Relaxed structures: Ti2CSn

In Ti2CSn, every Sn atom was replaced by Ga, Ge or In. Each began in the structure of Ti2CSn, and the atoms and the lattice relaxed within its symmetry.

Ti2CGa (P63/mmc), held on the lattice of Ti2CSn, relaxed in PBEsol (our DFT code):
{"group": "P6_3/mmc", "cell": {"a": 3.14, "c": 13.632}, "sites": [["C", "2a", 0, 0, 0], ["Ga", "2d", "1/3", "2/3", 0.75], ["Ti", "4f", "1/3", "2/3", 0.0826]]}

Ti2CGa (P63/mmc), held on the lattice of Ti2CSn, relaxed in PBE (GPAW):
{"group": "P6_3/mmc", "cell": {"a": 3.175, "c": 13.781}, "sites": [["C", "2a", 0, 0, 0], ["Ga", "2d", "1/3", "2/3", 0.75], ["Ti", "4f", "1/3", "2/3", 0.0822]]}

Ti2CGa (P63/mmc), held on the lattice of Ti2CSn, relaxed in r2SCAN (our DFT code):
{"group": "P6_3/mmc", "cell": {"a": 3.166, "c": 13.716}, "sites": [["C", "2a", 0, 0, 0], ["Ga", "2d", "1/3", "2/3", 0.75], ["Ti", "4f", "1/3", "2/3", 0.0827]]}

Ti2CGa (P63/mmc), held on the lattice of Ti2CSn, relaxed in LDA (CP2K):
{"group": "P6_3/mmc", "cell": {"a": 3.113, "c": 13.482}, "sites": [["C", "2a", 0, 0, 0], ["Ga", "2d", "1/3", "2/3", 0.75], ["Ti", "4f", "1/3", "2/3", 0.0831]]}
